Computed properties of VNi6Bi (P4/mmm)

VNi6Bi was built from VNi6Sb (P4/mmm) by replacing Sb by Bi.

Structure relaxed by r2SCAN in our DFT code. Relaxed separately: the hybrid HSE06 (our DFT code), PBEsol (our DFT code) and the hybrid HISS+SOC (our DFT code).

Computing times, on virtual CPUs of a shared AMD EPYC server
Method | k-points | One run
r2SCAN (our DFT code) | 10×10×5 | 56 s on 1 CPU
r2SCAN (VASP) | 10×10×5 | not given
PBEsol (our DFT code) | 10×10×5 | 37 s on 1 CPU
r2SCAN+rVV10 (our DFT code) | 10×10×5 | 32 s on 1 CPU
MS-PBEl (VASP) | 10×10×5 | not given
HSE06 (our DFT code) | 8×8×4 | 58 s on 4 CPUs
HISS+SOC (our DFT code) | 8×8×4 | 2.8 min on 16 CPUs
One run is the wall time to compute the 8-atom cell from scratch, at fixed geometry with those k-points, plus any analysis of its bands, orbitals and charges, which differs between methods.

The properties listed below are for a state with no moment on Ni. HSE06 tends to make a metal's bands too wide and its moments too large, so a GGA is often nearer to measurement. HISS+SOC tends to make a metal's bands too wide and its moments too large, so a GGA is often nearer to measurement. HISS is a doubly range-separated hybrid on PBE, with exact exchange only at middle range. The density of states is a broadened average over interpolated bands, and can be 20% or more from the value at the Fermi level itself.

The crystal is tetragonal (P4/mmm). Its primitive cell in POSCAR format:
VNi6Bi
1.0
3.6591 0 0
0 3.6591 0
0 0 7.3267
V Ni Bi
1 6 1
Direct
0 0 0
0.5 0.5 0
0.5 0.5 0.5
0 0.5 0.2226
0 0.5 0.7774
0.5 0 0.2226
0.5 0 0.7774
0 0 0.5

Property | Method and value
Formation energy (eV/atom) | r2SCAN gives 0.027, HSE06 gives 0.033, PBEsol gives −0.045
Volume per atom (Å³) | r2SCAN gives 12.26, HSE06 gives 12.16, PBEsol gives 12.13, HISS+SOC gives 11.96
Bulk modulus (GPa) | PBEsol gives 187
Density of states at E_F (states/eV per atom) | r2SCAN gives 0.75, HSE06 gives 0.52, PBEsol gives 0.82, HISS+SOC gives 0.32
Shear modulus (GPa) | PBEsol gives 67
Debye temperature from elasticity (K) | PBEsol gives 369
Highest phonon at Γ (cm⁻¹) | r2SCAN gives 286, HSE06 gives 285, PBEsol gives 287

It has no band gap in r2SCAN, and the states at the Fermi level are mainly Ni d. It has none in HSE06 or HISS+SOC either.

At 0 K, r2SCAN finds no imaginary vibration at the zone centre. In r2SCAN it is unstable against its elements.